Relaxed structures: C4H5N3O2

A uniaxial stress strained C4H5N3O2 along [010]. Positive strain is tensile. The atoms and the rest of the lattice relaxed, so that the only stress is the imposed one.

C4H5N3O2 (P1), relaxed in HSE06+D3 (VASP):
14
Lattice="0.9062 0.4397 3.8709 5.6884 -0.0044 0.0577 0.0049 6.0864 -0.0598" pbc="T T T"
H 3.274 1.934 0.385
H 2.156 0.598 0.717
C 2.667 1.452 1.149
H 5.607 1.253 1.211
N 1.665 2.377 1.644
C 6.01 2.148 1.659
H 3.294 1.106 1.967
N 5.328 3.131 2.187
C 1.865 3.58 2.232
H 2.845 4.003 2.391
C 6.28 4.014 2.584
N 5.929 5.22 3.229
O 4.741 5.48 3.388
O 1.158 5.961 3.546

C4H5N3O2 (P1), -2% uniaxial strain along [010], relaxed in HSE06+D3 (VASP):
14
Lattice="0.8868 0.4797 3.9581 5.5737 0.0048 0.0559 0.0117 5.9929 0.0037" pbc="T T T"
H 3.238 1.929 0.427
H 2.1 0.606 0.728
H 5.46 1.282 1.228
C 2.625 1.441 1.182
C 5.868 2.163 1.702
N 1.638 2.369 1.698
H 3.243 1.064 1.993
N 5.194 3.135 2.258
C 1.849 3.55 2.322
H 2.833 3.956 2.496
C 6.153 3.997 2.682
N 5.81 5.184 3.365
O 4.622 5.44 3.538
O 1.155 5.904 3.699

C4H5N3O2 (P1), -2% uniaxial strain along [010], relaxed in rVV10 (our DFT code):
14
Lattice="0.8268 0.4772 3.7944 5.5256 0.013 -0.0254 0.0243 6.0939 -0.0048" pbc="T T T"
H 3.226 1.932 0.34
H 2.082 0.601 0.676
H 5.384 1.277 1.118
C 2.615 1.45 1.11
C 5.786 2.182 1.562
N 1.617 2.399 1.617
H 3.241 1.09 1.933
N 5.098 3.179 2.091
C 1.821 3.619 2.197
H 2.809 4.046 2.344
C 6.061 4.075 2.474
N 5.704 5.288 3.125
O 4.492 5.546 3.296
O 1.107 6.037 3.527

C4H5N3O2 (P1), -2% uniaxial strain along [010], relaxed in r2SCAN+D3(BJ) (our DFT code) (doubtful: it relaxed to a cell whose proportions differ from the given one's by over 8%):
14
Lattice="0.8264 0.428 3.7123 5.5369 0.0059 -0.0271 0.0159 6.2114 -0.0961" pbc="T T T"
H 3.207 1.929 0.316
H 2.075 0.608 0.677
H 5.394 1.282 1.097
C 2.6 1.463 1.088
C 5.796 2.195 1.51
N 1.607 2.412 1.568
H 3.224 1.128 1.912
N 5.116 3.206 1.994
C 1.814 3.642 2.101
H 2.796 4.066 2.235
C 6.074 4.103 2.35
N 5.727 5.336 2.947
O 4.536 5.605 3.099
O 1.11 6.083 3.316

C4H5N3O2 (P1), -1% uniaxial strain along [010], relaxed in HSE06+D3 (VASP):
14
Lattice="0.9014 0.4616 3.9237 5.6308 -0.0048 0.0645 0.0024 6.0269 -0.0227" pbc="T T T"
H 3.256 1.928 0.415
H 2.13 0.596 0.731
H 5.534 1.263 1.224
C 2.647 1.442 1.174
C 5.939 2.148 1.69
N 1.652 2.367 1.68
H 3.27 1.081 1.989
N 5.26 3.126 2.232
C 1.857 3.557 2.291
H 2.839 3.967 2.463
C 6.215 3.995 2.649
N 5.868 5.19 3.315
O 4.68 5.447 3.481
O 1.155 5.925 3.634

C4H5N3O2 (P1), -1% uniaxial strain along [010], relaxed in rVV10 (our DFT code):
14
Lattice="0.8444 0.4744 3.7892 5.5821 0.0054 -0.0115 0.0155 6.0842 -0.0061" pbc="T T T"
H 3.246 1.931 0.344
H 2.111 0.592 0.681
H 5.453 1.259 1.127
C 2.636 1.446 1.114
C 5.855 2.165 1.572
N 1.631 2.391 1.617
H 3.264 1.094 1.939
N 5.165 3.161 2.098
C 1.831 3.611 2.197
H 2.818 4.039 2.346
C 6.127 4.058 2.484
N 5.767 5.271 3.133
O 4.555 5.531 3.299
O 1.114 6.026 3.525

C4H5N3O2 (P1), -1% uniaxial strain along [010], relaxed in r2SCAN+D3(BJ) (our DFT code):
14
Lattice="0.8356 0.4465 3.739 5.5935 0.0071 -0.0271 0.0173 6.152 -0.0595" pbc="T T T"
H 3.223 1.938 0.326
H 2.099 0.606 0.677
H 5.463 1.272 1.105
C 2.618 1.462 1.095
C 5.865 2.18 1.529
N 1.62 2.4 1.584
H 3.247 1.126 1.915
N 5.184 3.182 2.031
C 1.824 3.623 2.134
H 2.806 4.047 2.271
C 6.141 4.077 2.396
N 5.794 5.3 3.013
O 4.604 5.567 3.174
O 1.123 6.04 3.391

C4H5N3O2 (P1), +1% uniaxial strain along [010], relaxed in HSE06+D3 (VASP):
14
Lattice="0.9291 0.4576 3.9111 5.7468 -0.0173 0.0827 -0.011 6.0088 -0.0219" pbc="T T T"
H 3.292 1.936 0.409
H 2.184 0.589 0.728
H 5.682 1.228 1.233
C 2.688 1.444 1.168
C 6.083 2.114 1.701
N 1.68 2.356 1.673
H 3.318 1.096 1.984
N 5.398 3.086 2.246
C 1.875 3.547 2.286
H 2.853 3.966 2.459
C 6.346 3.962 2.665
N 5.993 5.153 3.335
O 4.804 5.406 3.504
O 1.163 5.902 3.638

C4H5N3O2 (P1), +1% uniaxial strain along [010], relaxed in rVV10 (our DFT code):
14
Lattice="0.8769 0.4589 3.7546 5.6969 -0.0072 0.0125 0.0016 6.1024 -0.0285" pbc="T T T"
H 3.288 1.933 0.339
H 2.167 0.581 0.681
H 5.598 1.229 1.138
C 2.679 1.447 1.109
C 5.998 2.139 1.577
N 1.659 2.383 1.6
H 3.311 1.111 1.938
N 5.302 3.138 2.091
C 1.852 3.61 2.169
H 2.836 4.045 2.316
C 6.259 4.042 2.472
N 5.895 5.261 3.107
O 4.683 5.525 3.263
O 1.126 6.031 3.474

C4H5N3O2 (P1), +1% uniaxial strain along [010], relaxed in r2SCAN+D3(BJ) (our DFT code):
14
Lattice="0.8648 0.447 3.7412 5.7085 -0.0007 -0.0094 0.0087 6.1187 -0.0513" pbc="T T T"
H 3.26 1.945 0.33
H 2.151 0.598 0.674
H 5.607 1.244 1.122
C 2.659 1.459 1.096
C 6.008 2.151 1.55
N 1.648 2.384 1.588
H 3.292 1.128 1.915
N 5.323 3.148 2.056
C 1.846 3.605 2.144
H 2.827 4.034 2.282
C 6.276 4.045 2.425
N 5.927 5.264 3.049
O 4.738 5.531 3.211
O 1.142 6.011 3.411

C4H5N3O2 (P1), +2% uniaxial strain along [010], relaxed in HSE06+D3 (VASP):
14
Lattice="0.9349 0.4225 3.8288 5.8035 -0.0149 0.0783 -0.0071 6.1184 -0.0878" pbc="T T T"
H 3.31 1.944 0.368
H 2.208 0.595 0.708
C 2.707 1.459 1.134
H 5.754 1.226 1.22
N 1.693 2.376 1.621
C 6.154 2.127 1.659
H 3.34 1.128 1.954
N 5.466 3.112 2.175
C 1.884 3.586 2.196
H 2.861 4.019 2.35
C 6.412 4.006 2.562
N 6.057 5.218 3.193
O 4.869 5.482 3.343
O 1.17 5.973 3.485

C4H5N3O2 (P1), +2% uniaxial strain along [010], relaxed in rVV10 (our DFT code):
14
Lattice="0.8903 0.4522 3.7373 5.7532 -0.0105 0.0207 -0.0022 6.1128 -0.0389" pbc="T T T"
H 3.305 1.938 0.33
H 2.193 0.579 0.679
H 5.67 1.216 1.146
C 2.699 1.45 1.102
C 6.068 2.129 1.579
N 1.673 2.382 1.59
H 3.334 1.123 1.932
N 5.37 3.128 2.089
C 1.862 3.613 2.152
H 2.845 4.053 2.295
C 6.324 4.038 2.463
N 5.959 5.26 3.094
O 4.747 5.524 3.249
O 1.134 6.034 3.449

C4H5N3O2 (P1), +2% uniaxial strain along [010], relaxed in r2SCAN+D3(BJ) (our DFT code):
14
Lattice="0.8848 0.4481 3.7459 5.7648 -0.0084 0.0093 0.0001 6.1003 -0.0448" pbc="T T T"
H 3.279 1.942 0.338
H 2.176 0.59 0.684
H 5.679 1.229 1.138
C 2.679 1.454 1.104
C 6.079 2.133 1.57
N 1.663 2.375 1.594
H 3.315 1.13 1.924
N 5.393 3.129 2.078
C 1.858 3.594 2.156
H 2.838 4.023 2.298
C 6.344 4.025 2.453
N 5.993 5.243 3.078
O 4.804 5.511 3.238
O 1.152 5.994 3.428

C4H5N3O2 (P1), +2% uniaxial strain along [010], other dimensions held, relaxed in HSE06+D3 (VASP):
14
Lattice="0.9341 0.4415 3.8832 5.8044 -0.0141 0.0753 -0.0051 6.0716 -0.053" pbc="T T T"
H 3.309 1.954 0.391
H 2.206 0.602 0.714
H 5.754 1.231 1.23
C 2.706 1.461 1.151
C 6.154 2.125 1.684
N 1.693 2.371 1.652
H 3.339 1.118 1.967
N 5.467 3.102 2.218
C 1.885 3.57 2.249
H 2.863 3.998 2.411
C 6.414 3.987 2.62
N 6.061 5.19 3.273
O 4.873 5.449 3.432
O 1.175 5.938 3.574

C4H5N3O2 (P1), +2% uniaxial strain along [010], other dimensions held, relaxed in rVV10 (our DFT code):
14
Lattice="0.8783 0.4762 3.7917 5.754 -0.0002 0.0005 0.0097 6.0629 0.0003" pbc="T T T"
H 3.3 1.96 0.344
H 2.189 0.595 0.67
H 5.667 1.23 1.143
C 2.696 1.458 1.109
C 6.067 2.136 1.591
N 1.671 2.38 1.618
H 3.334 1.116 1.932
N 5.37 3.125 2.124
C 1.861 3.6 2.203
H 2.845 4.037 2.349
C 6.325 4.029 2.51
N 5.963 5.24 3.164
O 4.752 5.5 3.332
O 1.139 5.999 3.544

C4H5N3O2 (P1), +2% uniaxial strain along [010], other dimensions held, relaxed in r2SCAN+D3(BJ) (our DFT code):
14
Lattice="0.8792 0.4677 3.7918 5.7657 -0.005 -0.0003 0.0046 6.0622 -0.012" pbc="T T T"
H 3.277 1.957 0.354
H 2.176 0.601 0.686
H 5.679 1.237 1.139
C 2.679 1.461 1.116
C 6.079 2.136 1.584
N 1.662 2.375 1.619
H 3.316 1.128 1.932
N 5.393 3.122 2.11
C 1.858 3.584 2.2
H 2.837 4.012 2.348
C 6.344 4.014 2.497
N 5.993 5.222 3.142
O 4.804 5.484 3.312
O 1.151 5.968 3.506
